Cubic HfTiBr6 from first principles

This crystal was derived from HfTiF6 (Fm-3m) by replacing F by Br.

r2SCAN: meta-GGA DFT (VASP), gave the structure
PBEsol: plane-wave DFT (GPAW), relaxed for itself
SevenNet-l3i5: machine-learned potential, relaxed for itself

Computing times, on virtual CPUs of a shared Intel Xeon server
Method | k-points | One run
r2SCAN (VASP) | 7×7×7 | not given
r2SCAN (GPAW) | 7×7×7 | 3.4 min on 8 CPUs
PBEsol (GPAW) | 7×7×7 | 2.5 min on 4 CPUs
TPSS (VASP) | 7×7×7 | not given
sX-LDA (VASP) | 4×4×4 | not given
SevenNet-l3i5 | n/a | under 1 s on 1 CPU
PBEsol+DMFT (w2dynamics) | 6×6×6 | not given
One run is the wall time to compute the 8-atom cell from scratch, at fixed geometry with those k-points, plus any analysis of its bands, orbitals and charges, which differs between methods. DMFT's k-points and times are for primitive cells, which can have fewer atoms, and one run covers its bands and all the iterations of its loop.

A machine-learned potential finds that this structure, once disturbed, distorts and gains at least 73 meV per atom. r2SCAN tends to overstate a metal's moments. r2SCAN often misses the gap of magnetic compounds like this one. The formation energy's elemental references include the Br2 molecule. Bulk HfTiBr6 was computed with parallel spins. At its relaxed geometry under PBEsol, one antiparallel start ends about 20 meV per magnetic atom lower, so the moment, gap and stability given are not the ground state's. That test may not hold for r2SCAN, which finds much larger moments.

The crystal is cubic (Fm-3m). Its primitive cell in extended XYZ format, in Å:
8
Lattice="0 5.2464 5.2464 5.2464 0 5.2464 5.2464 5.2464 0" pbc="T T T"
Br 2.593 5.246 5.246
Br 7.9 5.246 5.246
Br 5.246 2.593 5.246
Br 5.246 7.9 5.246
Br 5.246 5.246 2.593
Br 5.246 5.246 7.9
Ti 5.246 5.246 5.246
Hf 0 0 0

At 0 K, SevenNet-l3i5 finds it unstable, with imaginary vibration at the zone centre (down to 29i cm⁻¹).

Formation energy (eV/atom): r2SCAN gives −1.467, PBEsol gives −1.275, SevenNet-l3i5 gives −1.257
Spin moment per atom (μB): r2SCAN gives 0.25, PBEsol gives 0.25
Volume per atom (Å³): r2SCAN gives 36.10, PBEsol gives 34.72, SevenNet-l3i5 gives 36.25
Bulk modulus (GPa): r2SCAN gives 34, PBEsol gives 37, SevenNet-l3i5 gives 36

It has no band gap in r2SCAN, and the states at the Fermi level are mainly Ti d. The hybrid HSE06 in the program VASP has no result, as it failed a test of convergence. Dynamical mean-field theory (PBEsol+DMFT in w2dynamics; U = 4.6 eV and J = 0.57 eV on Ti d; a static U of 3 eV on Br p) describes the paramagnet at 600 K. Such results depend on U and J, and a gap is typically 0.6 eV off. The paramagnet is an insulator, whose states are 83% Ti d just below the gap and 54% just above. It has a gap of about 0.9 eV and unscreened d moments of up to 1.9 μB.